Computed properties of Ti8FeCo3In4 (P1)

Ti8FeCo3In4 was built from Ti2CoIn (C2/m) by replacing 25% of the Co by Fe in an ordered pattern.

Structure relaxed by r2SCAN in our DFT code. Also run on that structure: the hybrid HSE06 (our DFT code). Relaxed separately: PBEsol (our DFT code).

Computing times, on virtual CPUs of a shared AMD EPYC server
Method | k-points | One run
r2SCAN (our DFT code) | 6×6×5 | 2.4 min on 4 CPUs
r2SCAN (VASP) | 6×6×5 | not given
PBEsol (our DFT code) | 6×6×5 | 3.1 min on 2 CPUs
r2SCAN (our DFT code, second run) | 6×6×5 | 3.5 min on 8 CPUs
HSE06 (our DFT code) | 6×6×5 | 3.9 min on 12 CPUs
HSE03 (our DFT code) | 6×6×5 | 3.2 min on 12 CPUs
One run is the wall time to compute the 16-atom cell from scratch, at fixed geometry with those k-points, plus any analysis of its bands, orbitals and charges, which differs between methods.

The properties listed below are for a state with no moment on Co or Fe. HSE06 tends to make a metal's bands too wide and its moments too large, so a GGA is often nearer to measurement. The density of states is a broadened average over interpolated bands, and can be 20% or more from the value at the Fermi level itself.

The crystal is triclinic (P1). Its primitive cell in extended XYZ format, in Å:
16
Lattice="-0.0015 -6.1781 -0.0009 6.2524 -1.543 0.0142 -0.7994 -3.0883 6.899" pbc="T T T"
Ti 0.437 -6.168 2.15
Ti 0.442 -3.097 2.148
Ti 4.998 -4.64 4.759
Ti 4.998 -7.713 4.758
Ti 2.411 -6.179 4.606
Ti 2.404 -3.087 4.608
Ti 3.055 -4.641 2.307
Ti 3.05 -7.712 2.304
Fe 4.684 -6.178 2.963
Co 4.722 -3.086 2.936
Co 0.759 -4.63 3.974
Co 0.758 -7.725 3.962
In 4.737 -6.176 0.25
In 4.741 -3.088 0.251
In 0.707 -4.633 6.665
In 0.711 -7.723 6.659

Formation energy (eV/atom): r2SCAN gives −0.232, PBEsol gives −0.305
Volume per atom (Å³): r2SCAN gives 16.66, PBEsol gives 16.29
Density of states within 0.4 eV of E_F (states/eV per atom): r2SCAN gives 0.81, HSE06 gives 0.57, PBEsol gives 0.89

It has no band gap in r2SCAN. It has none in HSE06 or HSE03 either.

At 0 K, the machine-learned potential PET-OMat-S finds no imaginary vibration in a supercell of 64 atoms. Its r2SCAN energy of mixing from Ti2CoIn and Ti2FeIn in the C2/m structure is +3 meV/atom.